Crystal record: ZrCSi2Te8 (P3m1)

ZrCSi2Te8 was built from SnGeSi2O8 (P3m1; itself made from SiO2 by substitution) by replacing Ge by C, then replacing O by Te, then replacing Sn by Zr.

Method
Structure relaxed by PBE+D3(BJ) in a DFT program.

Computing times, on virtual CPUs of a shared Intel Xeon (Granite Rapids) server
Method | k-points | One run
PBE+D3(BJ) | 6×6×2 | 4.5 min on 1 CPU
r2SCAN | 6×6×2 | 3.3 min on 2 CPUs
One run is the wall time to compute the 12-atom cell from scratch, at fixed geometry with those k-points, plus any analysis of its bands, orbitals and charges, which differs between methods.

A machine-learned potential finds that this structure, once disturbed, distorts and gains at least 483 meV per atom. The density of states is a broadened average over interpolated bands, and can be 20% or more from the value at the Fermi level itself. The formation energy's elemental references include diamond-cubic C.

Structure
The crystal is trigonal (P3m1). Its primitive cell in extended XYZ format, in Å:
12
Lattice="7.4358 0 0 -3.7179 6.4396 0 0 0 13.5136" pbc="T T T"
Te 1.83 1.057 0.633
Te 3.718 4.196 6.031
Te 5.493 1.122 6.031
Te 5.606 1.057 0.633
Te 0 0 9.705
Te 3.718 2.147 3.015
Te 1.943 1.122 6.031
Te 3.718 4.326 0.633
Si 3.718 2.147 7.732
Si 0 0 7.204
C 3.718 2.147 0.789
Zr 0 0 12.373

Properties
Property | PBE+D3(BJ)
Formation energy (eV/atom) | 0.693
Volume per atom (Å³) | 53.92
Density of states within 0.4 eV of E_F (states/eV per atom) | 0.63

It has no band gap in PBE+D3(BJ), and the states at the Fermi level are mainly Te p.

Stability
In PBE+D3(BJ) it is unstable against its elements.